Relaxed structures: ZrTiSi4

In ZrTiSi4, one Si atom in 20 (site 4 of 4) was replaced by Al, As or Sb. All runs used one cell of 30 atoms, in which the atoms and the lattice relaxed.

Al substituting for Si (site 4 of 4) in ZrTiSi4 (Amm2), 1 in 20, relaxed in PBEsol:
30
Lattice="3.6114 7.2184 0 7.2251 -3.6104 0 -3.6125 1.8052 -6.9943" pbc="T T T"
Si 3.618 0.006 -6.09
Si -0.006 3.603 -6.09
Si 3.621 3.635 -6.053
Si -0.001 7.219 -6.105
Si 3.602 7.193 -6.053
Ti -1.805 1.806 -5.57
Ti 1.806 1.804 -5.57
Ti 5.417 1.803 -5.57
Ti 1.762 5.414 -5.598
Ti 5.462 5.413 -5.598
Si 3.617 -1.807 -3.593
Si 1.817 0.01 -3.592
Si 5.418 -0.001 -3.594
Si 0.001 1.805 -3.593
Si 3.611 1.804 -3.593
Si 7.22 1.805 -3.593
Si 1.795 3.599 -3.592
Si 5.428 3.597 -3.591
Al 3.612 5.414 -3.605
Si 1.796 7.23 -3.591
Zr 3.617 0.003 -1.469
Zr 7.22 -0.005 -1.469
Zr 7.224 3.609 -1.462
Zr -0.003 0.034 -1.44
Zr 3.615 3.575 -1.44
Si 5.404 -1.798 -0.66
Si 1.806 1.804 -0.677
Si 5.433 1.797 -0.66
Si 9.034 1.801 -0.702
Si 5.414 5.416 -0.702

As substituting for Si (site 4 of 4) in ZrTiSi4 (Amm2), 1 in 20, relaxed in PBEsol:
30
Lattice="3.6131 7.209 0 7.2235 -3.6031 0 -3.6118 1.8016 -7.0249" pbc="T T T"
Si 0.002 0.018 -6.145
Si 3.608 0.002 -6.104
Si 0.004 3.603 -6.104
Si 3.61 3.587 -6.145
Si 0.001 7.208 -6.096
Ti -1.813 1.804 -5.586
Ti 1.806 1.802 -5.588
Ti 5.425 1.801 -5.586
Ti 1.819 5.405 -5.575
Ti 5.407 5.409 -5.575
Si 3.588 -1.784 -3.609
Si 5.418 0.001 -3.607
Si 1.844 0.061 -3.606
Si -0.018 1.787 -3.61
Si 3.631 1.818 -3.61
Si 7.248 1.786 -3.609
Si 1.768 3.544 -3.606
Si 5.472 3.556 -3.611
As 3.613 5.407 -3.593
Si 1.754 7.258 -3.611
Zr 0.002 0.001 -1.494
Zr 3.609 0.001 -1.485
Zr 7.227 0 -1.485
Zr 3.611 3.604 -1.494
Zr 7.225 3.605 -1.488
Si 5.426 -1.803 -0.681
Si 1.806 1.802 -0.666
Si 5.41 1.805 -0.681
Si 9.036 1.805 -0.661
Si 5.413 5.406 -0.661

As substituting for Si (site 4 of 4) in ZrTiSi4 (Amm2), 1 in 20, relaxed in r2SCAN:
30
Lattice="3.6222 7.2352 0 7.2359 -3.6133 0 -3.6179 1.8066 -7.154" pbc="T T T"
Si 0.002 0.017 -6.283
Si 3.619 3.601 -6.283
Si 3.615 0.003 -6.237
Si 0.005 3.615 -6.237
Si 0.003 7.233 -6.231
Ti -1.816 1.809 -5.673
Ti 1.81 1.809 -5.675
Ti 5.436 1.81 -5.673
Ti 1.823 5.424 -5.662
Ti 5.42 5.43 -5.662
Si 3.594 -1.79 -3.68
Si 5.428 0.003 -3.68
Si 1.85 0.063 -3.679
Si -0.017 1.793 -3.681
Si 3.637 1.825 -3.681
Si 7.262 1.795 -3.68
Si 1.77 3.555 -3.679
Si 5.484 3.567 -3.684
As 3.621 5.427 -3.662
Si 1.758 7.287 -3.684
Zr 0.003 0.003 -1.538
Zr 3.615 0.002 -1.529
Zr 7.241 0.003 -1.529
Zr 3.617 3.615 -1.538
Zr 7.239 3.62 -1.533
Si 5.437 -1.808 -0.657
Si 5.419 1.814 -0.657
Si 1.81 1.809 -0.641
Si 9.055 1.814 -0.641
Si 5.424 5.426 -0.641

Sb substituting for Si (site 4 of 4) in ZrTiSi4 (Amm2), 1 in 20, relaxed in PBEsol:
30
Lattice="3.6302 7.2499 0 7.2592 -3.6243 0 -3.6296 1.8122 -7.0553" pbc="T T T"
Si -0.006 0.015 -6.19
Si 3.636 3.61 -6.19
Si 3.63 0.016 -6.129
Si 0 3.61 -6.129
Si 0 7.25 -6.139
Ti -1.827 1.815 -5.606
Ti 1.815 1.813 -5.608
Ti 5.457 1.81 -5.606
Ti 1.778 5.431 -5.633
Ti 5.482 5.444 -5.633
Si 3.595 -1.774 -3.622
Si 5.445 0 -3.62
Si 1.89 0.116 -3.616
Si -0.041 1.786 -3.622
Si 3.671 1.839 -3.622
Si 7.295 1.775 -3.622
Si 1.74 3.509 -3.616
Si 5.55 3.535 -3.627
Sb 3.63 5.437 -3.611
Si 1.71 7.34 -3.627
Zr -0.003 0.041 -1.46
Zr 3.626 0.004 -1.492
Zr 7.263 -0.004 -1.492
Zr 3.633 3.584 -1.46
Zr 7.26 3.625 -1.49
Si 5.446 -1.799 -0.678
Si 1.815 1.813 -0.655
Si 5.443 1.799 -0.678
Si 9.087 1.811 -0.679
Si 5.432 5.44 -0.679

Sb substituting for Si (site 4 of 4) in ZrTiSi4 (Amm2), 1 in 20, relaxed in r2SCAN:
30
Lattice="3.6399 7.2765 0 7.2736 -3.6352 0 -3.6368 1.8176 -7.1814" pbc="T T T"
Si -0.006 0.013 -6.324
Si 3.638 0.016 -6.261
Si 0.001 3.623 -6.261
Si 3.645 3.626 -6.324
Si 0.002 7.275 -6.273
Ti -1.828 1.82 -5.691
Ti 1.819 1.819 -5.692
Ti 5.467 1.819 -5.691
Ti 1.782 5.451 -5.719
Ti 5.497 5.464 -5.719
Si 3.606 -1.782 -3.693
Si 5.456 0.002 -3.692
Si 1.896 0.114 -3.687
Si -0.037 1.794 -3.688
Si 3.676 1.845 -3.688
Si 7.306 1.786 -3.693
Si 1.742 3.525 -3.687
Si 5.561 3.547 -3.697
Sb 3.639 5.458 -3.677
Si 1.717 7.368 -3.697
Zr -0.003 0.044 -1.499
Zr 3.635 0.004 -1.537
Zr 7.277 -0.001 -1.537
Zr 3.642 3.595 -1.499
Zr 7.276 3.64 -1.536
Si 5.459 -1.803 -0.655
Si 5.453 1.807 -0.655
Si 9.107 1.821 -0.659
Si 5.445 5.459 -0.659
Si 1.819 1.819 -0.631
